Trigonal La6MoO12 from first principles

The starting structure is a calculated one from the Alexandria database (agm003687819).

Our DFT code relaxed the cell in HSE06, with our DFT code's soft PAW datasets, plane waves to 420 eV, Gaussian smearing of 0.02 eV. A copy was also relaxed with the machine-learned potential SevenNet-l3i5 and PBEsol (our DFT code).

Computing times, on virtual CPUs of a shared AMD EPYC server
Method | k-points | One run
HSE06 (our DFT code) | 3×3×3 | 56 s on 2 CPUs
HSE06 (VASP) | 2×2×2 | not given
PBEsol (our DFT code) | 3×3×3 | 25 s on 1 CPU
r2SCAN (our DFT code) | 3×3×3 | 35 s on 1 CPU
r2SCAN+D3(BJ) (our DFT code) | 3×3×3 | 27 s on 1 CPU
DD-r2SCANH (VASP) | 2×2×2 | not given
SevenNet-l3i5 | n/a | under 1 s on 1 CPU
One run is the wall time to compute the 19-atom cell from scratch, at fixed geometry with those k-points, plus any analysis of its bands, orbitals and charges, which differs between methods. One run of DD-r2SCANH (VASP) leaves out the run for its permittivity. Semilocal runs correct the energies, forces and stresses of HSE06 (VASP) for a coarse k-mesh, and a single run's time leaves them out.

Trigonal, R-3 (No. 148, hexagonal axes), with a = 10.263 Å, c = 9.916 Å
O 18f (0.1054, 0.4761, 0.072), 18f (0.1742, 0.1350, 0.106)
Mo 3a (0, 0, 0)
La 18f (0.2856, 0.4103, 0.019)

La has 7 O at 2.32 to 2.77 Å; Mo has 6 O at 1.93 Å.

Property | Method and value
Formation energy (eV/atom) | HSE06 gives −3.265, PBEsol gives −3.241
Mean static permittivity | PBEsol gives 29.5
Bulk modulus (GPa) | SevenNet-l3i5 gives 117, PBEsol gives 132
Mean electronic permittivity | PBEsol gives 5.05
Shear modulus (GPa) | SevenNet-l3i5 gives 48, PBEsol gives 54

MGGAC in the program VASP has no result, as it failed a test of convergence.

At 0 K, PBEsol finds no imaginary vibration at the zone centre.